Relaxed structures: NbPd2

The outermost plane of Pd on both faces of a (010) film of NbPd2 was replaced by Ni, Ag or Pt. The film has 15 atoms in its cell. They relaxed, at the in-plane lattice that an earlier step gave it.

A (010) film of NbPd2, about 10 Å thick, relaxed in PBEsol:
15
Lattice="8.3488 0 0 0 2.8007 0 0 0 20.8274" pbc="T T F"
Pd 1.449 1.4 6.485
Pd 6.9 1.4 6.485
Nb 4.174 1.4 6.638
Nb 0 0 8.405
Pd 2.785 0 8.476
Pd 5.564 0 8.476
Pd 1.367 1.4 10.414
Nb 4.174 1.4 10.414
Pd 6.982 1.4 10.414
Nb 0 0 12.422
Pd 2.785 0 12.352
Pd 5.564 0 12.352
Nb 4.174 1.4 14.189
Pd 1.449 1.4 14.342
Pd 6.9 1.4 14.342

A (010) film of NbPd2, about 10 Å thick, relaxed in r2SCAN:
15
Lattice="8.3488 0 0 0 2.8007 0 0 0 20.8274" pbc="T T F"
Pd 1.454 1.4 6.406
Pd 6.895 1.4 6.406
Nb 4.174 1.4 6.59
Nb 0 0 8.378
Pd 2.776 0 8.447
Pd 5.572 0 8.447
Pd 1.371 1.4 10.414
Nb 4.174 1.4 10.414
Pd 6.977 1.4 10.414
Nb 0 0 12.45
Pd 2.776 0 12.38
Pd 5.572 0 12.38
Nb 4.174 1.4 14.237
Pd 1.454 1.4 14.421
Pd 6.895 1.4 14.421

A (010) film of NbPd2, about 10 Å thick, with Ni for the outermost Pd, relaxed in PBEsol:
15
Lattice="8.3488 0 0 0 2.8007 0 0 0 20.8571" pbc="T T F"
Nb 4.174 1.4 6.649
Ni 1.323 1.4 6.802
Ni 7.025 1.4 6.802
Nb 0 0 8.43
Pd 2.786 0 8.445
Pd 5.563 0 8.445
Pd 1.399 1.4 10.429
Nb 4.174 1.4 10.429
Pd 6.949 1.4 10.429
Nb 0 0 12.427
Pd 2.786 0 12.412
Pd 5.563 0 12.412
Ni 1.323 1.4 14.055
Ni 7.025 1.4 14.055
Nb 4.174 1.4 14.208

A (010) film of NbPd2, about 10 Å thick, with Ni for the outermost Pd, relaxed in r2SCAN:
15
Lattice="8.3488 0 0 0 2.8007 0 0 0 20.8571" pbc="T T F"
Nb 4.174 1.4 6.597
Ni 1.313 1.4 6.752
Ni 7.036 1.4 6.752
Nb 0 0 8.397
Pd 2.781 0 8.414
Pd 5.568 0 8.414
Pd 1.405 1.4 10.429
Nb 4.174 1.4 10.429
Pd 6.944 1.4 10.429
Pd 2.781 0 12.443
Pd 5.568 0 12.443
Nb 0 0 12.46
Ni 1.313 1.4 14.105
Ni 7.036 1.4 14.105
Nb 4.174 1.4 14.26

A (010) film of NbPd2, about 10 Å thick, with Ag for the outermost Pd, relaxed in PBEsol:
15
Lattice="8.3488 0 0 0 2.8007 0 0 0 20.8571" pbc="T T F"
Ag 1.399 1.4 6.355
Ag 6.95 1.4 6.355
Nb 4.174 1.4 6.614
Pd 2.764 0 8.43
Pd 5.584 0 8.43
Nb 0 0 8.513
Pd 1.395 1.4 10.429
Nb 4.174 1.4 10.429
Pd 6.954 1.4 10.429
Nb 0 0 12.344
Pd 2.764 0 12.427
Pd 5.584 0 12.427
Nb 4.174 1.4 14.243
Ag 1.399 1.4 14.502
Ag 6.95 1.4 14.502

A (010) film of NbPd2, about 10 Å thick, with Ag for the outermost Pd, relaxed in r2SCAN:
15
Lattice="8.3488 0 0 0 2.8007 0 0 0 20.8571" pbc="T T F"
Ag 1.398 1.4 6.267
Ag 6.951 1.4 6.267
Nb 4.174 1.4 6.559
Pd 2.755 0 8.397
Pd 5.594 0 8.397
Nb 0 0 8.488
Pd 1.405 1.4 10.429
Nb 4.174 1.4 10.429
Pd 6.944 1.4 10.429
Nb 0 0 12.369
Pd 2.755 0 12.46
Pd 5.594 0 12.46
Nb 4.174 1.4 14.298
Ag 1.398 1.4 14.59
Ag 6.951 1.4 14.59

A (010) film of NbPd2, about 10 Å thick, with Pt for the outermost Pd, relaxed in PBEsol:
15
Lattice="8.3488 0 0 0 2.8007 0 0 0 20.8571" pbc="T T F"
Pt 1.477 1.4 6.5
Pt 6.872 1.4 6.5
Nb 4.174 1.4 6.643
Nb 0 0 8.372
Pd 2.798 0 8.513
Pd 5.55 0 8.513
Pd 1.357 1.4 10.429
Nb 4.174 1.4 10.429
Pd 6.992 1.4 10.429
Pd 2.798 0 12.344
Pd 5.55 0 12.344
Nb 0 0 12.485
Nb 4.174 1.4 14.214
Pt 1.477 1.4 14.357
Pt 6.872 1.4 14.357

A (010) film of NbPd2, about 10 Å thick, with Pt for the outermost Pd, relaxed in r2SCAN:
15
Lattice="8.3488 0 0 0 2.8007 0 0 0 20.8571" pbc="T T F"
Pt 1.49 1.4 6.421
Pt 6.858 1.4 6.421
Nb 4.174 1.4 6.602
Nb 0 0 8.332
Pd 2.79 0 8.492
Pd 5.559 0 8.492
Pd 1.357 1.4 10.429
Nb 4.174 1.4 10.429
Pd 6.992 1.4 10.429
Pd 2.79 0 12.365
Pd 5.559 0 12.365
Nb 0 0 12.525
Nb 4.174 1.4 14.255
Pt 1.49 1.4 14.436
Pt 6.858 1.4 14.436
